Relaxed structures: Bi2Sb4Se4Te5

Sheets with different numbers of layers were taken from layered Bi2Sb4Se4Te5, stacked as in the bulk. Each sheet stands free in vacuum, and its atoms and in-plane lattice relaxed.

Bi2Sb4Se4Te5 (Cm), relaxed in rVV10:
{"group": "Cm", "cell": {"a": 20.144, "b": 4.313, "c": 14.124, "beta": 128.12}, "sites": [["Bi", "2a", 0.1333, 0, 0.4623], ["Bi", "2a", 0.4692, 0, 0.1404], ["Sb", "2a", 0.0327, 0.5, 0.8606], ["Sb", "2a", 0.2002, 0, 0.2083], ["Sb", "2a", 0.2907, 0.5, 0.791], ["Sb", "2a", 0.3715, 0.5, 0.5365], ["Se", "2a", 0.0436, 0, 0.7323], ["Se", "2a", 0.1195, 0.5, 0.5943], ["Se", "2a", 0.1657, 0.5, 0.3365], ["Se", "2a", 0.4514, 0.5, 0.2634], ["Te", "2a", 0.2225, 0.5, 0.0797], ["Te", "2a", 0.2732, 0, 0.9255], ["Te", "2a", 0.3341, 0, 0.6674], ["Te", "2a", 0.3928, 0, 0.4063], ["Te", "2a", 0.4998, 0.5, 0.9955]]}

A sheet of Bi2Sb4Se4Te5 (Cm), 1 layer, relaxed in r2SCAN+D3(BJ):
15
Lattice="11.0816 -0.0005 0 -0.7933 4.1178 0 0 0 20.5811" pbc="T T F"
Te 0.846 2.298 6.497
Se 7.884 3.654 6.719
Se 4.77 0.919 6.838
Sb 2.465 0.475 8.188
Bi 9.435 1.818 8.248
Bi 5.605 3.215 8.403
Te 0.019 0.004 10.331
Se 7.13 1.374 10.283
Te 3.139 2.74 10.298
Sb 7.859 3.649 12.228
Sb 4.702 0.906 12.318
Sb 0.833 2.296 12.269
Se 2.426 0.467 13.748
Te 9.424 1.815 13.942
Te 5.481 3.191 14.045

A sheet of Bi2Sb4Se4Te5 (Cm), 1 layer, relaxed in rVV10:
15
Lattice="11.2876 -0.0004 0 -0.808 4.1941 0 0 0 20.5811" pbc="T T F"
Te 0.846 2.338 6.432
Se 8.03 3.722 6.657
Se 4.871 0.938 6.76
Sb 2.508 0.483 8.145
Bi 9.611 1.852 8.217
Bi 5.704 3.274 8.354
Te 0.026 0.005 10.325
Se 7.254 1.397 10.296
Te 3.195 2.79 10.293
Sb 4.795 0.924 12.344
Sb 0.844 2.337 12.339
Sb 8.007 3.717 12.254
Se 2.47 0.476 13.835
Te 9.6 1.849 14.01
Te 5.596 3.253 14.097

A sheet of Bi2Sb4Se4Te5 (Cm), 2 layers, relaxed in r2SCAN+D3(BJ):
30
Lattice="11.1031 -0.0004 0 -0.7948 4.1257 0 0 0 30.5797" pbc="T T F"
Te 0.844 2.302 6.438
Se 7.905 3.662 6.655
Se 4.77 0.919 6.766
Sb 2.466 0.475 8.122
Bi 9.449 1.82 8.182
Bi 5.606 3.219 8.321
Se 7.137 1.375 10.194
Te 3.146 2.745 10.227
Te 0.026 0.005 10.269
Sb 7.855 3.653 12.121
Sb 4.706 0.907 12.243
Sb 0.841 2.301 12.199
Se 2.446 0.471 13.689
Te 9.421 1.815 13.835
Te 5.493 3.198 13.961
Te 0.095 0.018 16.601
Se 7.135 1.374 16.803
Se 3.204 2.757 16.896
Sb 0.921 2.317 18.289
Bi 7.892 3.66 18.343
Bi 4.842 0.933 18.463
Se 5.571 3.213 20.346
Te 2.388 0.46 20.379
Te 9.566 1.843 20.403
Sb 0.077 0.015 22.344
Sb 7.11 1.37 22.291
Sb 3.159 2.748 22.39
Se 0.874 2.308 23.815
Te 7.88 3.657 23.999
Te 4.734 0.912 24.111

A sheet of Bi2Sb4Se4Te5 (Cm), 2 layers, relaxed in rVV10:
30
Lattice="11.3374 -0.0005 0 -0.8116 4.2128 0 0 0 30.5797" pbc="T T F"
Te 0.848 2.348 6.414
Se 8.077 3.741 6.634
Se 4.881 0.94 6.724
Sb 2.518 0.485 8.114
Bi 9.647 1.859 8.187
Bi 5.72 3.287 8.304
Se 7.28 1.402 10.231
Te 0.037 0.007 10.302
Te 3.217 2.804 10.257
Sb 8.018 3.729 12.174
Sb 4.809 0.926 12.313
Sb 0.86 2.35 12.295
Se 2.499 0.481 13.818
Te 9.623 1.854 13.927
Te 5.622 3.268 14.056
Te 0.085 0.016 16.512
Se 7.283 1.403 16.701
Se 3.276 2.816 16.771
Sb 0.942 2.366 18.22
Bi 8.055 3.736 18.287
Bi 4.934 0.95 18.377
Te 2.439 0.47 20.345
Se 5.671 3.277 20.317
Te 9.772 1.882 20.361
Sb 7.259 1.398 22.281
Sb 0.076 0.015 22.379
Sb 3.233 2.807 22.384
Se 0.888 2.356 23.86
Te 8.042 3.734 24.025
Te 4.85 0.934 24.125
